Crystal record: Li2MnC2O6 (P21/c)

The starting structure is Materials Project mp-765989.

Method
VASP relaxed the atoms and the lattice in PBE+U, with PBE PAW potentials (Li_sv, C, O, Mn_pv), a 520 eV cutoff, Gaussian smearing of 0.05 eV, U = 3.9 eV on Mn d and 5×3×3 k-points along the computed cell's own vectors. r2SCAN was run once at that geometry, with no U, from the same starting spins. The spins are collinear and spin–orbit coupling is left out, so no moment has an orbital part. An atom's moment is the part within a sphere round it, so the atoms' moments needn't add up to the cell's. In a test, such moments on V to Ni lay typically 0.2 to 0.4 μB from measured ordered moments. In a test, a search of spin orders like the one below ended with antiparallel spins for three in four known antiferromagnets, and with parallel ones for seven in eight ferromagnets.

Computing times, on virtual CPUs of a shared Intel Xeon server
Method | k-points | Work | Runs | Total CPU time
PBE+U (VASP) | 5×3×3 | 1 cell of 22 atoms, relaxed | 8 | 74 min
r2SCAN (VASP) | 5×3×3 | 1 cell of 22 atoms, fixed geometry | 1 | 34 min
A total includes any relaxation, mostly from another method's geometry, and further runs for band edges, spin states, other properties or references, whose cells and meshes can differ.

The PBE+U formation energy is against the pure elements, each relaxed by the same method but with no U on Mn. It includes the fitted corrections of Wang et al. (2021) that the Materials Project uses: −0.687 eV for each O and −1.668 eV for each Mn. In a test on known compounds, such values lay typically 0.05 eV per atom from measured enthalpies, and over 0.18 in one case of ten. It doesn't show whether the crystal is stable against other compounds.

Results
Net spin moment of the 22-atom cell: PBE+U gives 0.00 μB, r2SCAN gives 0.00 μB
Formation energy: PBE+U gives −2.109 eV/atom
Volume: PBE+U gives 13.70 Å³ per atom

In PBE+U the state given has antiparallel spins that cancel, and a gap at the computed k-points. Its spins started with sizes of 5 μB on Mn. The crystal was first relaxed from a start with parallel spins, and one other pattern of signs was then tried at that geometry. That lay 3 meV per atom of Mn below the first state, so it was relaxed in its turn and is the one given. The first had parallel spins, with a net moment of 10.00 μB for this cell. So small a difference leaves the true order open. The relaxation kept the symmetry of the atoms and their starting spins. Any distortions of under 0.02 Å were then averaged out.

Structure
The crystal is monoclinic (P21/c). Its 22-atom cell in JSON:
{"lattice_angstrom": [[5.2319, 0.0, -0.0311], [0.0, 7.6306, 0.0], [-3.0494, 0.0, 7.5682]], "species": ["Li", "Li", "Li", "Li", "C", "C", "C", "C", "O", "O", "O", "O", "O", "O", "O", "O", "O", "O", "O", "O", "Mn", "Mn"], "fractional": [[0.5702, 0.144, 0.6562], [0.4298, 0.644, 0.8438], [0.5702, 0.356, 0.1562], [0.4298, 0.856, 0.3438], [0.1411, 0.2891, 0.7858], [0.8589, 0.7891, 0.7142], [0.1411, 0.2109, 0.2858], [0.8589, 0.7109, 0.2142], [0.3086, 0.4081, 0.8865], [0.2302, 0.1836, 0.696], [0.8928, 0.2826, 0.7833], [0.1072, 0.7826, 0.7167], [0.7698, 0.6836, 0.804], [0.3086, 0.0919, 0.3865], [0.6914, 0.9081, 0.6135], [0.2302, 0.3164, 0.196], [0.8928, 0.2174, 0.2833], [0.1072, 0.7174, 0.2167], [0.7698, 0.8164, 0.304], [0.6914, 0.5919, 0.1135], [0.0, 0.5, 0.0], [0.0, 0.0, 0.5]]}

Spin moments in μB, in the same order of atoms:
PBE+U: 0.00 0.00 0.00 0.00 0.00 0.00 0.00 0.00 0.02 −0.01 0.01 −0.01 0.01 −0.02 −0.02 0.01 −0.01 0.01 −0.01 0.02 4.64 −4.64
r2SCAN: 0.00 0.00 0.00 0.00 0.00 0.00 0.00 0.00 0.02 −0.02 0.02 −0.02 0.02 −0.02 −0.02 0.02 −0.02 0.02 −0.02 0.02 4.57 −4.57